Relaxed structures: BN

In a sheet of BN, every B atom was replaced by Al or Ga. Each began in the structure of BN, and the atoms and the in-plane lattice relaxed within its symmetry.

A sheet of BN, relaxed in PBEsol+D3(BJ) (Quantum ESPRESSO):
2
Lattice="2.5027 0 0 -1.2513 2.1674 0 0 0 13" pbc="T T F"
B 0 0 6.5
N 0 1.445 6.5

A sheet of AlN, relaxed in r2SCAN (VASP):
2
Lattice="3.1045 0 0 -1.5522 2.6885 0 0 0 13" pbc="T T F"
Al 0 0 6.5
N 0 1.792 6.5

A sheet of AlN, relaxed in PBEsol+D3(BJ) (Quantum ESPRESSO):
2
Lattice="3.112 0 0 -1.556 2.6951 0 0 0 13" pbc="T T F"
Al 0 0 6.5
N 0 1.797 6.5

A sheet of GaN, relaxed in r2SCAN (VASP):
2
Lattice="3.1881 0 0 -1.5941 2.761 0 0 0 13" pbc="T T F"
Ga 0 0 6.5
N 0 1.841 6.5

A sheet of GaN, relaxed in PBEsol+D3(BJ) (Quantum ESPRESSO):
2
Lattice="3.1803 0 0 -1.5901 2.7542 0 0 0 13" pbc="T T F"
Ga 0 0 6.5
N 0 1.836 6.5
